Relaxed structures: PbHfSe3

In PbHfSe3, a fraction x of the Hf atoms was replaced by Ti. Every composition used one cell of 10 atoms with 2 of these sites, and the atoms and the lattice relaxed.

PbHfSe3 (P-1), relaxed in r2SCAN:
{"group": "P-1", "cell": {"a": 6.525, "b": 6.961, "c": 7.182, "alpha": 114.46, "beta": 103.23, "gamma": 91.12}, "sites": [["Hf", "1a", 0, 0, 0], ["Hf", "1d", 0.5, 0, 0], ["Pb", "2i", 0.1875, 0.6525, 0.3403], ["Se", "2i", 0.1928, 0.0744, 0.744], ["Se", "2i", 0.2238, 0.6665, 0.9444], ["Se", "2i", 0.336, 0.2336, 0.3205]]}

PbHfSe3 (P-1), relaxed in PBEsol:
{"group": "P-1", "cell": {"a": 6.408, "b": 6.89, "c": 6.966, "alpha": 115.27, "beta": 102.54, "gamma": 90.88}, "sites": [["Hf", "1a", 0, 0, 0], ["Hf", "1d", 0.5, 0, 0], ["Pb", "2i", 0.1949, 0.6553, 0.3462], ["Se", "2i", 0.1968, 0.0859, 0.7432], ["Se", "2i", 0.2249, 0.6602, 0.9308], ["Se", "2i", 0.3324, 0.2332, 0.3358]]}

PbHfSe3 (P-1), relaxed in r2SCAN+rVV10+SOC:
{"group": "P-1", "cell": {"a": 6.472, "b": 6.934, "c": 6.997, "alpha": 115.01, "beta": 102.32, "gamma": 90.88}, "sites": [["Hf", "1a", 0, 0, 0], ["Hf", "1d", 0.5, 0, 0], ["Pb", "2i", 0.194, 0.6523, 0.3446], ["Se", "2i", 0.1978, 0.0825, 0.7438], ["Se", "2i", 0.2259, 0.6634, 0.9355], ["Se", "2i", 0.3308, 0.2328, 0.3318]]}

PbHfSe3 (P-1), relaxed in r2SCAN50:
{"group": "P-1", "cell": {"a": 6.551, "b": 6.817, "c": 7.306, "alpha": 112.18, "beta": 104.55, "gamma": 91.78}, "sites": [["Hf", "1a", 0, 0, 0], ["Hf", "1d", 0.5, 0, 0], ["Pb", "2i", 0.1807, 0.6478, 0.3341], ["Se", "2i", 0.186, 0.0691, 0.7447], ["Se", "2i", 0.221, 0.6662, 0.9586], ["Se", "2i", 0.3436, 0.2312, 0.3057]]}

Pb2HfTiSe6 (P-1), relaxed in PBEsol:
{"group": "P-1", "cell": {"a": 6.163, "b": 6.885, "c": 6.9, "alpha": 117.4, "beta": 100.09, "gamma": 90.75}, "sites": [["Hf", "1d", 0.5, 0, 0], ["Pb", "2i", 0.2052, 0.6575, 0.345], ["Se", "2i", 0.1968, 0.0902, 0.7503], ["Se", "2i", 0.2177, 0.6601, 0.9192], ["Se", "2i", 0.3096, 0.2339, 0.3413], ["Ti", "1a", 0, 0, 0]]}

Pb2HfTiSe6 (P-1), relaxed in r2SCAN+rVV10+SOC:
{"group": "P-1", "cell": {"a": 6.293, "b": 6.888, "c": 6.971, "alpha": 116.02, "beta": 100.96, "gamma": 90.98}, "sites": [["Hf", "1d", 0.5, 0, 0], ["Pb", "2i", 0.198, 0.6542, 0.3426], ["Se", "2i", 0.1934, 0.0842, 0.7505], ["Se", "2i", 0.218, 0.6641, 0.928], ["Se", "2i", 0.3153, 0.2301, 0.3314], ["Ti", "1a", 0, 0, 0]]}

Pb2HfTiSe6 (P-1), relaxed in HSE06:
{"group": "P-1", "cell": {"a": 6.389, "b": 6.875, "c": 7.363, "alpha": 115.32, "beta": 103.53, "gamma": 91.09}, "sites": [["Hf", "1d", 0.5, 0, 0], ["Pb", "2i", 0.1888, 0.6569, 0.3325], ["Se", "2i", 0.1778, 0.0672, 0.7522], ["Se", "2i", 0.2135, 0.6685, 0.9441], ["Se", "2i", 0.3282, 0.232, 0.3096], ["Ti", "1a", 0, 0, 0]]}

Pb2HfTiSe6 (P-1), relaxed in r2SCAN50:
{"group": "P-1", "cell": {"a": 6.386, "b": 6.781, "c": 7.268, "alpha": 113.8, "beta": 103.17, "gamma": 91.55}, "sites": [["Hf", "1d", 0.5, 0, 0], ["Pb", "2i", 0.184, 0.6554, 0.3316], ["Se", "2i", 0.1806, 0.0722, 0.7536], ["Se", "2i", 0.211, 0.6682, 0.9454], ["Se", "2i", 0.3252, 0.2254, 0.3059], ["Ti", "1a", 0, 0, 0]]}

PbTiSe3 (P-1), unstable to distortion according to a learned potential, relaxed in PBEsol:
{"group": "P-1", "cell": {"a": 5.894, "b": 6.802, "c": 6.901, "alpha": 118.01, "beta": 90.25, "gamma": 98.42}, "sites": [["Pb", "2i", 0.1988, 0.3415, 0.6535], ["Se", "2i", 0.2146, 0.7502, 0.0876], ["Se", "2i", 0.2337, 0.9204, 0.6632], ["Se", "2i", 0.3086, 0.34, 0.2342], ["Ti", "1a", 0, 0, 0], ["Ti", "1d", 0.5, 0, 0]]}

PbTiSe3 (P-1), unstable to distortion according to a learned potential, relaxed in HSE06:
{"group": "P-1", "cell": {"a": 6.169, "b": 6.864, "c": 7.099, "alpha": 114.58, "beta": 102.46, "gamma": 91.18}, "sites": [["Pb", "2i", 0.1903, 0.6526, 0.3386], ["Se", "2i", 0.1967, 0.0723, 0.7527], ["Se", "2i", 0.2248, 0.6739, 0.9445], ["Se", "2i", 0.3326, 0.2257, 0.3108], ["Ti", "1a", 0, 0, 0], ["Ti", "1d", 0.5, 0, 0]]}
